Relaxed structures: Sr2ZrTiO6

In Sr2ZrTiO6, one O atom in 24 (6-fold site) was replaced by N, P or Cl. All runs used one cell of 40 atoms, in which the atoms and the lattice relaxed.

N substituting for O (6-fold site) in Sr2ZrTiO6 (I4/m), 1 in 24, spin-polarized, relaxed in PBEsol (Quantum ESPRESSO):
{"group": "I4", "cell": {"a": 7.94, "c": 16.228}, "sites": [["N", "2a", 0, 0, 0.3704], ["O", "2a", 0, 0, 0.1261], ["O", "2a", 0, 0, 0.6303], ["O", "2a", 0, 0, 0.8714], ["O", "4b", 0, 0.5, 0.1215], ["O", "4b", 0, 0.5, 0.3784], ["O", "8c", 0.0464, 0.7419, 0.9993], ["O", "8c", 0.0468, 0.7422, 0.5008], ["O", "8c", 0.0469, 0.2427, 0.7504], ["O", "8c", 0.0472, 0.243, 0.249], ["Sr", "8c", 0.2477, 0.7494, 0.1252], ["Sr", "8c", 0.2485, 0.7514, 0.8751], ["Ti", "2a", 0, 0, 0.2505], ["Ti", "2a", 0, 0, 0.7502], ["Ti", "4b", 0, 0.5, 0.4999], ["Zr", "2a", 0, 0, 0.0001], ["Zr", "2a", 0, 0, 0.5017], ["Zr", "4b", 0, 0.5, 0.2501]]}

P substituting for O (6-fold site) in Sr2ZrTiO6 (I4/m), 1 in 24, spin-polarized, relaxed in PBEsol (Quantum ESPRESSO):
40
Lattice="5.5998 -5.6175 -0.0011 5.6853 5.7031 -0.0062 0.0373 5.6565 8.2976" pbc="T T T"
Ti 2.828 2.872 0.09
O 4.319 -1.61 0.207
Ti 8.447 2.93 0.191
Zr 5.626 0.039 0.258
O 9.719 1.392 0.292
O 7.012 1.612 0.273
O 4.089 1.373 0.428
O 2.614 3.08 1.938
O 6.058 5.393 1.954
Sr 5.638 -2.791 2.087
Sr 8.384 0.069 2.1
Sr 5.621 2.878 2.102
O 8.254 3.174 2.061
Sr 2.856 0.018 2.2
O 5.857 -0.254 2.267
O 9.931 1.474 3.58
O 4.248 4.337 3.736
O 1.436 1.381 3.796
O 4.343 1.434 3.822
Ti 5.603 5.719 3.783
O 4.227 -1.308 4.232
Ti 5.623 0.06 4.201
O 7.084 1.36 4.172
Zr 2.824 2.84 4.172
Zr 8.456 2.916 4.232
O 6.972 4.314 4.433
O 1.387 4.272 4.511
P 5.502 5.895 6.096
O 5.459 0.234 6.179
O 3.043 2.604 6.196
O 8.708 2.659 6.245
Sr 2.618 5.741 6.24
Sr 8.533 5.743 6.306
Sr 5.737 8.757 6.296
Sr 5.619 2.882 6.366
O 1.592 4.273 7.933
O 7.239 4.381 8.054
O 6.979 1.626 8.195
O 4.389 9.767 8.235
Zr 5.621 0.054 8.292

Cl substituting for O (6-fold site) in Sr2ZrTiO6 (I4/m), 1 in 24, relaxed in PBEsol (Quantum ESPRESSO):
{"group": "I4", "cell": {"a": 7.933, "c": 16.643}, "sites": [["Cl", "2a", 0, 0, 0.371], ["O", "2a", 0, 0, 0.1204], ["O", "2a", 0, 0, 0.6356], ["O", "2a", 0, 0, 0.8723], ["O", "4b", 0, 0.5, 0.1219], ["O", "4b", 0, 0.5, 0.3776], ["O", "8c", 0.045, 0.2412, 0.2422], ["O", "8c", 0.0454, 0.7428, 0.9977], ["O", "8c", 0.046, 0.2426, 0.7531], ["O", "8c", 0.0466, 0.7443, 0.505], ["Sr", "8c", 0.2396, 0.2412, 0.8764], ["Sr", "8c", 0.245, 0.7466, 0.1256], ["Ti", "2a", 0, 0, 0.2301], ["Ti", "2a", 0, 0, 0.7538], ["Ti", "4b", 0, 0.5, 0.0016], ["Zr", "2a", 0, 0, 0.5179], ["Zr", "2a", 0, 0, 0.9967], ["Zr", "4b", 0, 0.5, 0.25]]}
